HoFe3Tl2 (P6/mmm)

The starting structure is that of TmNi3Ga2 (P6/mmm), with Tm replaced by Ho, Ni replaced by Fe, and Ga replaced by Tl.

Method
VASP relaxed the atoms and the lattice in PBE, with PBE PAW potentials (Fe_pv, Ho_3, Tl_d), a 520 eV cutoff, Gaussian smearing of 0.1 eV and 3×3×6 k-points along the computed cell's own vectors. The spins are collinear and spin–orbit coupling is left out, so no moment has an orbital part. An atom's moment is the part within a sphere round it, so the atoms' moments needn't add up to the cell's. In a test, such moments on V to Ni lay typically 0.2 to 0.4 μB from measured ordered moments. In a test, a search of spin orders like the one below ended with antiparallel spins for three in four known antiferromagnets, and with parallel ones for seven in eight ferromagnets.

Computing times, on virtual CPUs of a shared Intel Xeon server
Method | k-points | Work | Runs | Total CPU time
PBE (VASP) | 3×3×6 | 1 cell of 18 atoms, relaxed | 5 | 4 h
A total includes any relaxation, mostly from another method's geometry, and further runs for band edges, spin states, other properties or references, whose cells and meshes can differ.

A machine-learned potential finds that the relaxed structure, once disturbed, distorts and gains about 34 meV per atom or more. The 4f electrons of Ho are frozen in the core, as in Ho³⁺, so no computed moment includes theirs. By Hund's rules the free ion has 10 μB, from spin and orbit together, and a crystal's field can lower that. The PBE formation energy is against the pure elements, each relaxed by the same method, and has no fitted corrections. In a test on known compounds, such values lay typically 0.05 eV per atom from measured enthalpies, and over 0.18 in one case of ten.

Structure
The crystal is hexagonal, P6/mmm (No. 191), with a = 9.361 Å, c = 4.462 Å. These and the sites are of the conventional cell, and the computed one has 18 atoms.

Element | Site | Position | Spin moment in PBE, without the 4f electrons of Ho (μB)
Fe | 3f | 0, 1/2, 0 | 2.28
Fe | 6l | 0.1945, 0.3890, 0 | 2.31
Ho | 1a | 0, 0, 0 | −0.40
Ho | 2d | 1/3, 2/3, 1/2 | −0.40
Tl | 6k | 0, 0.3203, 1/2 | −0.07

Results
Property | Method and value
Net spin moment of the 18-atom cell, without the 4f electrons of Ho | PBE gives 18.37 μB
Formation energy | PBE gives 0.279 eV/atom
Volume | PBE gives 18.81 Å³ per atom

In PBE the state given has antiparallel spins that don't cancel, and no gap or one of under 0.1 eV. Its spins started with sizes of 3 μB on Fe. The crystal was first relaxed from a start with parallel spins, and two other patterns of signs were then tried at that geometry. The first state is the one given. The nearest other had antiparallel spins that don't cancel, with a net moment of 14.71 μB for this cell, and lay 48 meV per atom of Fe above it. An order that wasn't tried may lie lower. The relaxation kept the symmetry of the atoms and their starting spins. Any distortions of under 0.02 Å were then averaged out.

As the formation energy is positive, the crystal is unstable against its elements in this method.